Crystal record: W4AlS8 (F-43m)

W4AlS8 was derived from Mo4AlS8 (F-43m) by replacing Mo by W.

We optimised the atoms and lattice with plane-wave PBEsol in VASP, keeping the symmetry. For comparison we relaxed it with the machine-learned potential SevenNet-l3i5.

Computing times, on virtual CPUs of a shared server
Method | k-points | One run
PBEsol (VASP) | 6×6×6 | 88 s on 4 CPUs
SevenNet-l3i5 | n/a | under 1 s on 1 CPU
One run is the wall time to compute the 13-atom cell from scratch, at fixed geometry with those k-points, plus any analysis of its bands, orbitals and charges, which differs between methods.

The density of states is a broadened average over interpolated bands, and can be 20% or more from the value at the Fermi level itself. The orbitals' densities at the program's own Fermi level add up to more than the PBEsol density of states. Two such values in three are over 10% too low, and some by half. The formation energy's elemental references include the S8 molecule.

The crystal is cubic (F-43m). Its primitive cell in POSCAR format:
W4AlS8
1.0
-3.4172 -3.4172 4.8326
0 -6.8343 0
3.4172 -3.4172 4.8326
Al S W
1 8 4
Direct
0 0 0
0.1357 0.5929 0.1357
0.1357 0.1357 0.5929
0.1357 0.1357 0.1357
0.0925 0.6358 0.6358
0.6358 0.6358 0.6358
0.6358 0.6358 0.0925
0.6358 0.0925 0.6358
0.5929 0.1357 0.1357
0.3971 0.8086 0.3971
0.3971 0.3971 0.8086
0.3971 0.3971 0.3971
0.8086 0.3971 0.3971

Method | Formation energy (eV/atom) | Volume per atom (Å³) | Bulk modulus (GPa) | Density of states within 0.4 eV of E_F (states/eV per atom)
PBEsol | −0.796 | 17.36 | n/a | 0.36
SevenNet-l3i5 | −0.705 | 17.92 | 91 | n/a

It has no band gap in PBEsol, and the states at the Fermi level are mainly W d.

At 0 K, SevenNet-l3i5 finds no imaginary vibration at the zone centre.